Relaxed structures: MgHfPd2

In MgHfPd2, every Mg atom was replaced by Li or Cd. Each began in the structure of MgHfPd2, and the atoms and the lattice relaxed within its symmetry.

MgHfPd2 (Fm-3m), relaxed in r2SCAN (our DFT code):
{"group": "Fm-3m", "cell": {"a": 6.477}, "sites": [["Hf", "4b", 0, 0, 0.5], ["Mg", "4a", 0, 0, 0], ["Pd", "8c", 0.25, 0.25, 0.25]]}

MgHfPd2 (Fm-3m), relaxed in PBEsol (VASP):
{"group": "Fm-3m", "cell": {"a": 6.433}, "sites": [["Hf", "4b", 0, 0, 0.5], ["Mg", "4a", 0, 0, 0], ["Pd", "8c", 0.25, 0.25, 0.25]]}

MgHfPd2 (Fm-3m), relaxed in LDA (our DFT code):
{"group": "Fm-3m", "cell": {"a": 6.377}, "sites": [["Hf", "4b", 0, 0, 0.5], ["Mg", "4a", 0, 0, 0], ["Pd", "8c", 0.25, 0.25, 0.25]]}

MgHfPd2 (Fm-3m), relaxed in SCAN (VASP):
{"group": "Fm-3m", "cell": {"a": 6.419}, "sites": [["Hf", "4b", 0, 0, 0.5], ["Mg", "4a", 0, 0, 0], ["Pd", "8c", 0.25, 0.25, 0.25]]}

MgHfPd2 (Fm-3m), relaxed in r2SCAN-L (VASP):
{"group": "Fm-3m", "cell": {"a": 6.49}, "sites": [["Hf", "4b", 0, 0, 0.5], ["Mg", "4a", 0, 0, 0], ["Pd", "8c", 0.25, 0.25, 0.25]]}

MgHfPd2 (Fm-3m), relaxed in HSE06 (our DFT code):
{"group": "Fm-3m", "cell": {"a": 6.488}, "sites": [["Hf", "4b", 0, 0, 0.5], ["Mg", "4a", 0, 0, 0], ["Pd", "8c", 0.25, 0.25, 0.25]]}

MgHfPd2 (Fm-3m), relaxed in BLYP (SIESTA):
{"group": "Fm-3m", "cell": {"a": 6.606}, "sites": [["Hf", "4b", 0, 0, 0.5], ["Mg", "4a", 0, 0, 0], ["Pd", "8c", 0.25, 0.25, 0.25]]}

LiHfPd2 (Fm-3m), relaxed in r2SCAN (our DFT code):
{"group": "Fm-3m", "cell": {"a": 6.346}, "sites": [["Hf", "4b", 0, 0, 0.5], ["Li", "4a", 0, 0, 0], ["Pd", "8c", 0.25, 0.25, 0.25]]}

LiHfPd2 (Fm-3m), relaxed in LDA (our DFT code):
{"group": "Fm-3m", "cell": {"a": 6.241}, "sites": [["Hf", "4b", 0, 0, 0.5], ["Li", "4a", 0, 0, 0], ["Pd", "8c", 0.25, 0.25, 0.25]]}

LiHfPd2 (Fm-3m), relaxed in SCAN (VASP):
{"group": "Fm-3m", "cell": {"a": 6.291}, "sites": [["Hf", "4b", 0, 0, 0.5], ["Li", "4a", 0, 0, 0], ["Pd", "8c", 0.25, 0.25, 0.25]]}

LiHfPd2 (Fm-3m), relaxed in r2SCAN-L (VASP):
{"group": "Fm-3m", "cell": {"a": 6.369}, "sites": [["Hf", "4b", 0, 0, 0.5], ["Li", "4a", 0, 0, 0], ["Pd", "8c", 0.25, 0.25, 0.25]]}

LiHfPd2 (Fm-3m), relaxed in HSE06 (our DFT code):
{"group": "Fm-3m", "cell": {"a": 6.362}, "sites": [["Hf", "4b", 0, 0, 0.5], ["Li", "4a", 0, 0, 0], ["Pd", "8c", 0.25, 0.25, 0.25]]}

LiHfPd2 (Fm-3m), relaxed in BLYP (SIESTA):
{"group": "Fm-3m", "cell": {"a": 6.486}, "sites": [["Hf", "4b", 0, 0, 0.5], ["Li", "4a", 0, 0, 0], ["Pd", "8c", 0.25, 0.25, 0.25]]}

CdHfPd2 (Fm-3m), relaxed in PBEsol (VASP):
{"group": "Fm-3m", "cell": {"a": 6.469}, "sites": [["Cd", "4a", 0, 0, 0], ["Hf", "4b", 0, 0, 0.5], ["Pd", "8c", 0.25, 0.25, 0.25]]}

CdHfPd2 (Fm-3m), relaxed in LDA (our DFT code):
{"group": "Fm-3m", "cell": {"a": 6.408}, "sites": [["Cd", "4a", 0, 0, 0], ["Hf", "4b", 0, 0, 0.5], ["Pd", "8c", 0.25, 0.25, 0.25]]}

CdHfPd2 (Fm-3m), relaxed in SCAN (VASP):
{"group": "Fm-3m", "cell": {"a": 6.481}, "sites": [["Cd", "4a", 0, 0, 0], ["Hf", "4b", 0, 0, 0.5], ["Pd", "8c", 0.25, 0.25, 0.25]]}

CdHfPd2 (Fm-3m), relaxed in r2SCAN-L (VASP):
{"group": "Fm-3m", "cell": {"a": 6.549}, "sites": [["Cd", "4a", 0, 0, 0], ["Hf", "4b", 0, 0, 0.5], ["Pd", "8c", 0.25, 0.25, 0.25]]}

CdHfPd2 (Fm-3m), relaxed in HSE06 (our DFT code):
{"group": "Fm-3m", "cell": {"a": 6.533}, "sites": [["Cd", "4a", 0, 0, 0], ["Hf", "4b", 0, 0, 0.5], ["Pd", "8c", 0.25, 0.25, 0.25]]}

CdHfPd2 (Fm-3m), relaxed in BLYP (SIESTA):
{"group": "Fm-3m", "cell": {"a": 6.673}, "sites": [["Cd", "4a", 0, 0, 0], ["Hf", "4b", 0, 0, 0.5], ["Pd", "8c", 0.25, 0.25, 0.25]]}

LiHfPd2 (Fm-3m), held on the lattice of MgHfPd2, relaxed in r2SCAN (our DFT code):
{"group": "Fm-3m", "cell": {"a": 6.477}, "sites": [["Hf", "4b", 0, 0, 0.5], ["Li", "4a", 0, 0, 0], ["Pd", "8c", 0.25, 0.25, 0.25]]}

LiHfPd2 (Fm-3m), held on the lattice of MgHfPd2, relaxed in PBEsol (VASP):
{"group": "Fm-3m", "cell": {"a": 6.433}, "sites": [["Hf", "4b", 0, 0, 0.5], ["Li", "4a", 0, 0, 0], ["Pd", "8c", 0.25, 0.25, 0.25]]}

LiHfPd2 (Fm-3m), held on the lattice of MgHfPd2, relaxed in LDA (our DFT code):
{"group": "Fm-3m", "cell": {"a": 6.378}, "sites": [["Hf", "4b", 0, 0, 0.5], ["Li", "4a", 0, 0, 0], ["Pd", "8c", 0.25, 0.25, 0.25]]}

LiHfPd2 (Fm-3m), held on the lattice of MgHfPd2, relaxed in SCAN (VASP):
{"group": "Fm-3m", "cell": {"a": 6.42}, "sites": [["Hf", "4b", 0, 0, 0.5], ["Li", "4a", 0, 0, 0], ["Pd", "8c", 0.25, 0.25, 0.25]]}

LiHfPd2 (Fm-3m), held on the lattice of MgHfPd2, relaxed in r2SCAN-L (VASP):
{"group": "Fm-3m", "cell": {"a": 6.49}, "sites": [["Hf", "4b", 0, 0, 0.5], ["Li", "4a", 0, 0, 0], ["Pd", "8c", 0.25, 0.25, 0.25]]}

LiHfPd2 (Fm-3m), held on the lattice of MgHfPd2, relaxed in HSE06 (our DFT code):
{"group": "Fm-3m", "cell": {"a": 6.489}, "sites": [["Hf", "4b", 0, 0, 0.5], ["Li", "4a", 0, 0, 0], ["Pd", "8c", 0.25, 0.25, 0.25]]}

LiHfPd2 (Fm-3m), held on the lattice of MgHfPd2, relaxed in BLYP (SIESTA):
{"group": "Fm-3m", "cell": {"a": 6.607}, "sites": [["Hf", "4b", 0, 0, 0.5], ["Li", "4a", 0, 0, 0], ["Pd", "8c", 0.25, 0.25, 0.25]]}
